DyMnZn4 (Pmma)

The starting structure is that of CeCoAl4 (Pmma), with Ce replaced by Dy, Co replaced by Mn, and Al replaced by Zn.

VASP relaxed the atoms and the lattice in PBE, with PBE PAW potentials (Mn_pv, Zn, Dy_3), a 520 eV cutoff, Gaussian smearing of 0.1 eV and 4×4×3 k-points along the computed cell's own vectors. The spins are collinear and spin–orbit coupling is left out, so no moment has an orbital part. An atom's moment is the part within a sphere round it, so the atoms' moments needn't add up to the cell's. In a test, such moments on V to Ni lay typically 0.2 to 0.4 μB from measured ordered moments. In a test, a search of spin orders like the one below ended with antiparallel spins for three in four known antiferromagnets, and with parallel ones for seven in eight ferromagnets.

Computing times, on virtual CPUs of a shared Intel Xeon server
Method | k-points | Work | Runs | Total CPU time
PBE (VASP) | 4×4×3 | 1 cell of 24 atoms, relaxed | 13 | 10 h
A total includes any relaxation, mostly from another method's geometry, and further runs for band edges, spin states, other properties or references, whose cells and meshes can differ.

The 4f electrons of Dy are frozen in the core, as in Dy³⁺, so no computed moment includes theirs. By Hund's rules the free ion has 10 μB, from spin and orbit together, and a crystal's field can lower that. The PBE formation energy is against the pure elements, each relaxed by the same method, and has no fitted corrections. In a test on known compounds, such values lay typically 0.05 eV per atom from measured enthalpies, and over 0.18 in one case of ten. It doesn't show whether the crystal is stable against other compounds.

Property | Method and value
Net spin moment of the 24-atom cell, without the 4f electrons of Dy | PBE gives 0.00 μB
Formation energy | PBE gives −0.096 eV/atom
Volume | PBE gives 17.61 Å³ per atom

In PBE the state given has antiparallel spins that cancel, and no gap or one of under 0.1 eV. Its spins started with sizes of 4 μB on Mn. The cell was doubled to hold this order. The crystal was first relaxed from a start with parallel spins, and two other patterns of signs were then tried at that geometry. The lower lay 58 meV per atom of Mn below the first state, so it was relaxed in its turn and is the one given. The first had parallel spins, with a net moment of 10.65 μB for this cell. An order that wasn't tried may lie lower. The relaxation kept the symmetry of the atoms and their starting spins. Any distortions of under 0.02 Å were then averaged out.

The crystal is orthorhombic (Pmma). Its 24-atom cell in fractional coordinates:
a, b, c = 6.988, 7.596, 7.96 Å; α, β, γ = 90°, 90°, 90°
Mn 0.2202 0.25 0
Mn 0.7798 0.75 0
Mn 0.2202 0.25 0.5
Mn 0.7798 0.75 0.5
Zn 0.3181 0.058 0.25
Zn 0.6819 0.942 0.25
Zn 0.3181 0.442 0.25
Zn 0.6819 0.558 0.25
Zn 0 0.5 0
Zn 0 0 0
Zn 0.04 0.75 0.25
Zn 0.96 0.25 0.25
Zn 0.3181 0.058 0.75
Zn 0.6819 0.942 0.75
Zn 0.3181 0.442 0.75
Zn 0.6819 0.558 0.75
Zn 0 0.5 0.5
Zn 0 0 0.5
Zn 0.04 0.75 0.75
Zn 0.96 0.25 0.75
Dy 0.6238 0.25 0
Dy 0.3762 0.75 0
Dy 0.6238 0.25 0.5
Dy 0.3762 0.75 0.5

Spin moments in μB, without the 4f electrons of Dy, in the same order of atoms:
PBE: 2.96 −2.96 −2.96 2.96 0.00 0.00 0.00 0.00 0.00 0.00 0.00 0.00 0.00 0.00 0.00 0.00 0.00 0.00 0.00 0.00 0.03 −0.03 −0.03 0.03